Relaxed structures: Ti2PtAl3

In Ti2PtAl3, every Pt atom was replaced by Co or Ag. Each began in the structure of Ti2PtAl3, and the atoms and the lattice relaxed within its symmetry.

Ti2PtAl3 (P63/mmc), spin-polarized, relaxed in GAM (VASP):
{"group": "P6_3/mmc", "cell": {"a": 5.131, "c": 8.177}, "sites": [["Al", "6h", 0.171, 0.3421, 0.75], ["Pt", "2a", 0, 0, 0], ["Ti", "4f", "1/3", "2/3", 0.0671]]}

Ti2CoAl3 (P63/mmc), spin-polarized, relaxed in GAM (VASP):
{"group": "P6_3/mmc", "cell": {"a": 5.056, "c": 7.939}, "sites": [["Al", "6h", 0.1676, 0.3352, 0.75], ["Co", "2a", 0, 0, 0], ["Ti", "4f", "1/3", "2/3", 0.0612]]}

Ti2AgAl3 (P63/mmc), spin-polarized, relaxed in PBEsol (VASP):
{"group": "P6_3/mmc", "cell": {"a": 5.212, "c": 8.106}, "sites": [["Ag", "2a", 0, 0, 0], ["Al", "6h", 0.1727, 0.3454, 0.75], ["Ti", "4f", "1/3", "2/3", 0.0731]]}

Ti2AgAl3 (P63/mmc), spin-polarized, relaxed in GAM (VASP):
{"group": "P6_3/mmc", "cell": {"a": 5.215, "c": 8.226}, "sites": [["Ag", "2a", 0, 0, 0], ["Al", "6h", 0.1731, 0.3463, 0.75], ["Ti", "4f", "1/3", "2/3", 0.0697]]}
